Relaxed structures: Ir3Cd7

In Ir3Cd7, every Ir atom was replaced by Ru or Pt. Each began in the structure of Ir3Cd7, and the atoms and the lattice relaxed within its symmetry.

Ir3Cd7 (Im-3m), relaxed in PBEsol (GPAW):
{"group": "Im-3m", "cell": {"a": 9.318}, "sites": [["Cd", "12d", 0, 0.25, 0.5], ["Cd", "16f", 0.1573, 0.1573, 0.1573], ["Ir", "12e", 0, 0, 0.3538]]}

Ru3Cd7 (Im-3m), unstable to distortion according to a learned potential, relaxed in PBEsol (GPAW):
{"group": "Im-3m", "cell": {"a": 9.263}, "sites": [["Cd", "12d", 0, 0.25, 0.5], ["Cd", "16f", 0.1604, 0.1604, 0.1604], ["Ru", "12e", 0, 0, 0.3544]]}

Pt3Cd7 (Im-3m), relaxed in PBEsol (GPAW):
{"group": "Im-3m", "cell": {"a": 9.359}, "sites": [["Cd", "12d", 0, 0.25, 0.5], ["Cd", "16f", 0.1598, 0.1598, 0.1598], ["Pt", "12e", 0, 0, 0.3475]]}
